Relaxed structures: Ge9Si

In Ge9Si, one Si atom in 4 was replaced by Al or In. All runs used one cell of 40 atoms, in which the atoms and the lattice relaxed.

In substituting for Si in Ge9Si (R3m), 1 in 4, spin-polarized, relaxed in PBEsol:
{"group": "R3m", "cell": {"a": 8.021, "c": 49.16}, "sites": [["Ge", "3a", 0, 0, 0.0484], ["Ge", "3a", 0, 0, 0.0979], ["Ge", "3a", 0, 0, 0.249], ["Ge", "3a", 0, 0, 0.299], ["Ge", "3a", 0, 0, 0.451], ["Ge", "3a", 0, 0, 0.5011], ["Ge", "3a", 0, 0, 0.6516], ["Ge", "3a", 0, 0, 0.7013], ["Ge", "3a", 0, 0, 0.9024], ["Ge", "9b", 0.0008, 0.5004, 0.1006], ["Ge", "9b", 0.0015, 0.5007, 0.0506], ["Ge", "9b", 0.0027, 0.5014, 0.2504], ["Ge", "9b", 0.0044, 0.5022, 0.3003], ["Ge", "9b", 0.1668, 0.3337, 0.2323], ["Ge", "9b", 0.1673, 0.3346, 0.9828], ["Ge", "9b", 0.1679, 0.3357, 0.0329], ["Ge", "9b", 0.1696, 0.3391, 0.7833], ["Ge", "9b", 0.1744, 0.3488, 0.8329], ["In", "3a", 0, 0, 0.8503], ["Si", "9b", 0.002, 0.501, 0.8498]]}
